Sr2PbC3O9 (C2)

This crystal was derived from BaCO3 (R32) by replacing Ba by Pb, then replacing 66.7% of the Pb by Sr in an ordered pattern.

Method
VASP relaxed the cell in r2SCAN, with PBE PAW potentials (C, O, Sr_sv, Pb_d), a 520 eV cutoff, Gaussian smearing of 0.02 eV. A copy was also relaxed with PBEsol (VASP).

Computing times, on virtual CPUs of a shared Intel Xeon server
Method | k-points | One run
r2SCAN (VASP) | 6×4×6 | 3.8 min on 4 CPUs
PBEsol (VASP) | 6×4×6 | 4.3 min on 2 CPUs
One run is the wall time to compute the 15-atom cell from scratch, at fixed geometry with those k-points, plus any analysis of its bands, orbitals and charges, which differs between methods.

A machine-learned potential finds that this structure, once disturbed, distorts and gains at least 15 meV per atom. Spin-orbit coupling is left out of the properties listed below, though the crystal holds Pb. The formation energy's elemental references include diamond-cubic C.

Structure
The crystal is monoclinic (C2). Its primitive cell in POSCAR format:
Sr2PbC3O9
1.0
-2.6164 4.5318 0
5.0371 2.9082 -3.1725
-2.5176 1.5676 -6.2349
C O Sr Pb
3 9 2 1
Direct
0.331 0.8276 0.369
0.6408 0.1667 0.6667
0.0333 0.5058 0.9644
0.3329 0.6298 0.4447
0.7042 0.0065 0.7865
0.2077 0.3791 0.0038
0.1178 0.905 0.3377
0.3959 0.1667 0.6667
0.7888 0.4284 0.9957
0.5449 0.9542 0.3295
0.824 0.3268 0.5469
0.1109 0.7035 0.8887
0.9896 0.0294 0.0036
0.3265 0.304 0.3298
0.6519 0.6667 0.6667

Stability
At 0 K, the machine-learned potential MACE-MPA-0 finds a vibration that is very soft or unstable.

Properties
Band gap (eV): r2SCAN gives 4.61, PBEsol gives 4.13
Formation energy (eV/atom): r2SCAN gives −2.122, PBEsol gives −2.034
Volume per atom (Å³): r2SCAN gives 14.20, PBEsol gives 14.04
Harmonic-mean hole mass (m_e): PBEsol gives 5.05

In r2SCAN the gap is indirect; the valence edge is mainly O p; the conduction edge is mainly Pb p and O p. The hybrid HSE06 in the program VASP has no result, as it relaxes the crystal to another structure.